Relaxed structures: CsScS2

In CsScS2, one S atom in 14 (site 2 of 2) was replaced by N, P or Sb. All runs used one cell of 28 atoms, in which the atoms and the lattice relaxed.

CsScS2 (R3m), relaxed in r2SCAN:
{"group": "R3m", "cell": {"a": 3.87, "c": 24.055}, "sites": [["Cs", "3a", 0, 0, 0.9999], ["S", "3a", 0, 0, 0.2225], ["S", "3a", 0, 0, 0.4405], ["Sc", "3a", 0, 0, 0.8315]]}

N substituting for S (site 2 of 2) in CsScS2 (R3m), 1 in 14, relaxed in r2SCAN:
{"group": "R3", "cell": {"a": 10.157, "c": 24.045}, "sites": [["Cs", "3a", 0, 0, 0.1435], ["Cs", "9b", 0.0442, 0.8116, 0.8099], ["Cs", "9b", 0.1473, 0.4297, 0.1418], ["N", "3a", 0, 0, 0.943], ["S", "3a", 0, 0, 0.7013], ["S", "9b", 0.0466, 0.8086, 0.3678], ["S", "9b", 0.0535, 0.8106, 0.5858], ["S", "9b", 0.1387, 0.4225, 0.7044], ["S", "9b", 0.1406, 0.4245, 0.9188], ["Sc", "3a", 0, 0, 0.3112], ["Sc", "9b", 0.0413, 0.8349, 0.9745], ["Sc", "9b", 0.1448, 0.4258, 0.3104]]}

N substituting for S (site 2 of 2) in CsScS2 (R3m), 1 in 14, relaxed in PBEsol:
{"group": "R3", "cell": {"a": 10.027, "c": 23.636}, "sites": [["Cs", "3a", 0, 0, 0.1433], ["Cs", "9b", 0.044, 0.8117, 0.8099], ["Cs", "9b", 0.147, 0.4301, 0.1416], ["N", "3a", 0, 0, 0.9424], ["S", "3a", 0, 0, 0.7022], ["S", "9b", 0.0453, 0.807, 0.3683], ["S", "9b", 0.0529, 0.8105, 0.5852], ["S", "9b", 0.1385, 0.4221, 0.7051], ["S", "9b", 0.141, 0.4251, 0.9183], ["Sc", "3a", 0, 0, 0.3113], ["Sc", "9b", 0.0416, 0.834, 0.9745], ["Sc", "9b", 0.1448, 0.4259, 0.3104]]}

N substituting for S (site 2 of 2) in CsScS2 (R3m), 1 in 14, relaxed in r2SCAN+rVV10:
{"group": "R3", "cell": {"a": 10.088, "c": 23.933}, "sites": [["Cs", "3a", 0, 0, 0.2861], ["Cs", "9b", 0.0442, 0.8123, 0.9533], ["Cs", "9b", 0.1471, 0.4298, 0.2847], ["N", "3a", 0, 0, 0.085], ["S", "3a", 0, 0, 0.8447], ["S", "9b", 0.0457, 0.8074, 0.511], ["S", "9b", 0.0532, 0.8107, 0.7282], ["S", "9b", 0.1387, 0.4223, 0.8475], ["S", "9b", 0.1409, 0.425, 0.0613], ["Sc", "3a", 0, 0, 0.4541], ["Sc", "9b", 0.0415, 0.8341, 0.1171], ["Sc", "9b", 0.1449, 0.4259, 0.4533]]}

N substituting for S (site 2 of 2) in CsScS2 (R3m), 1 in 14, relaxed in HSE06:
{"group": "R3", "cell": {"a": 10.146, "c": 24.001}, "sites": [["Cs", "3a", 0, 0, 0.4279], ["Cs", "9b", 0.0508, 0.2368, 0.0963], ["Cs", "9b", 0.1444, 0.7107, 0.4285], ["N", "3a", 0, 0, 0.6277], ["S", "3a", 0, 0, 0.8701], ["S", "9b", 0.0493, 0.2422, 0.3193], ["S", "9b", 0.0496, 0.2448, 0.5335], ["S", "9b", 0.1419, 0.713, 0.8703], ["S", "9b", 0.144, 0.7204, 0.6523], ["Sc", "3a", 0, 0, 0.2604], ["Sc", "9b", 0.0525, 0.2409, 0.9278], ["Sc", "9b", 0.1687, 0.7078, 0.2635]]}

P substituting for S (site 2 of 2) in CsScS2 (R3m), 1 in 14, spin-polarized, relaxed in r2SCAN:
{"group": "R3", "cell": {"a": 10.302, "c": 23.969}, "sites": [["Cs", "3a", 0, 0, 0.285], ["Cs", "9b", 0.0488, 0.8088, 0.9523], ["Cs", "9b", 0.1421, 0.4274, 0.2859], ["P", "3a", 0, 0, 0.0666], ["S", "3a", 0, 0, 0.8457], ["S", "9b", 0.0448, 0.81, 0.7297], ["S", "9b", 0.0515, 0.8131, 0.5126], ["S", "9b", 0.1438, 0.4315, 0.0632], ["S", "9b", 0.1448, 0.4305, 0.8439], ["Sc", "3a", 0, 0, 0.4543], ["Sc", "9b", 0.0493, 0.8024, 0.1206], ["Sc", "9b", 0.1417, 0.4294, 0.4543]]}

P substituting for S (site 2 of 2) in CsScS2 (R3m), 1 in 14, spin-polarized, relaxed in PBEsol:
{"group": "R3", "cell": {"a": 10.146, "c": 23.633}, "sites": [["Cs", "3a", 0, 0, 0.8575], ["Cs", "9b", 0.0477, 0.239, 0.5236], ["Cs", "9b", 0.1425, 0.7158, 0.8572], ["P", "3a", 0, 0, 0.0789], ["S", "3a", 0, 0, 0.2966], ["S", "9b", 0.0458, 0.2358, 0.7469], ["S", "9b", 0.0477, 0.237, 0.9646], ["S", "9b", 0.1436, 0.7127, 0.0804], ["S", "9b", 0.1453, 0.7169, 0.2965], ["Sc", "3a", 0, 0, 0.6884], ["Sc", "9b", 0.047, 0.2375, 0.3552], ["Sc", "9b", 0.139, 0.7153, 0.6887]]}

P substituting for S (site 2 of 2) in CsScS2 (R3m), 1 in 14, spin-polarized, relaxed in r2SCAN+rVV10:
{"group": "R3", "cell": {"a": 10.238, "c": 23.865}, "sites": [["Cs", "3a", 0, 0, 0.8576], ["Cs", "9b", 0.0481, 0.2394, 0.5236], ["Cs", "9b", 0.1422, 0.7156, 0.8571], ["P", "3a", 0, 0, 0.077], ["S", "3a", 0, 0, 0.2968], ["S", "9b", 0.0456, 0.2352, 0.7467], ["S", "9b", 0.0476, 0.2361, 0.9652], ["S", "9b", 0.1433, 0.7115, 0.0802], ["S", "9b", 0.1465, 0.7182, 0.2966], ["Sc", "3a", 0, 0, 0.6885], ["Sc", "9b", 0.0457, 0.2373, 0.3552], ["Sc", "9b", 0.1361, 0.7159, 0.6889]]}

P substituting for S (site 2 of 2) in CsScS2 (R3m), 1 in 14, spin-polarized, relaxed in HSE06:
{"group": "R3", "cell": {"a": 10.308, "c": 23.878}, "sites": [["Cs", "3a", 0, 0, 0.4295], ["Cs", "9b", 0.0481, 0.2394, 0.0951], ["Cs", "9b", 0.1421, 0.7155, 0.4287], ["P", "3a", 0, 0, 0.6476], ["S", "3a", 0, 0, 0.8686], ["S", "9b", 0.0456, 0.2351, 0.3177], ["S", "9b", 0.0476, 0.2361, 0.5371], ["S", "9b", 0.1432, 0.7112, 0.6511], ["S", "9b", 0.1467, 0.7183, 0.8684], ["Sc", "3a", 0, 0, 0.26], ["Sc", "9b", 0.0452, 0.2372, 0.9266], ["Sc", "9b", 0.1353, 0.7161, 0.2604]]}

Sb substituting for S (site 2 of 2) in CsScS2 (R3m), 1 in 14, spin-polarized, relaxed in r2SCAN:
{"group": "R3", "cell": {"a": 10.307, "c": 24.425}, "sites": [["Cs", "3a", 0, 0, 0.8563], ["Cs", "9b", 0.0412, 0.2377, 0.521], ["Cs", "9b", 0.1284, 0.7176, 0.8627], ["S", "3a", 0, 0, 0.2971], ["S", "9b", 0.0449, 0.2356, 0.9651], ["S", "9b", 0.0474, 0.2371, 0.7451], ["S", "9b", 0.1424, 0.7113, 0.0777], ["S", "9b", 0.1497, 0.7179, 0.2972], ["Sb", "3a", 0, 0, 0.0913], ["Sc", "3a", 0, 0, 0.689], ["Sc", "9b", 0.0449, 0.2369, 0.3544], ["Sc", "9b", 0.1337, 0.7173, 0.6857]]}

Sb substituting for S (site 2 of 2) in CsScS2 (R3m), 1 in 14, spin-polarized, relaxed in PBEsol:
{"group": "R3", "cell": {"a": 10.167, "c": 24.023}, "sites": [["Cs", "3a", 0, 0, 0.1435], ["Cs", "9b", 0.0508, 0.7948, 0.8042], ["Cs", "9b", 0.1372, 0.4287, 0.1455], ["S", "3a", 0, 0, 0.7038], ["S", "9b", 0.0451, 0.8092, 0.5881], ["S", "9b", 0.0517, 0.8172, 0.3702], ["S", "9b", 0.1427, 0.4311, 0.7022], ["S", "9b", 0.1433, 0.4289, 0.9207], ["Sb", "3a", 0, 0, 0.9086], ["Sc", "3a", 0, 0, 0.3108], ["Sc", "9b", 0.0503, 0.8, 0.9811], ["Sc", "9b", 0.1414, 0.4296, 0.3123]]}

Sb substituting for S (site 2 of 2) in CsScS2 (R3m), 1 in 14, spin-polarized, relaxed in r2SCAN+rVV10:
{"group": "R3", "cell": {"a": 10.241, "c": 24.299}, "sites": [["Cs", "3a", 0, 0, 0.1437], ["Cs", "9b", 0.0509, 0.7943, 0.8043], ["Cs", "9b", 0.1369, 0.4291, 0.1456], ["S", "3a", 0, 0, 0.7036], ["S", "9b", 0.0447, 0.8092, 0.5884], ["S", "9b", 0.0513, 0.8166, 0.3698], ["S", "9b", 0.1426, 0.4311, 0.7019], ["S", "9b", 0.1435, 0.4294, 0.921], ["Sb", "3a", 0, 0, 0.9085], ["Sc", "3a", 0, 0, 0.3108], ["Sc", "9b", 0.0504, 0.8004, 0.9809], ["Sc", "9b", 0.1414, 0.4297, 0.3123]]}
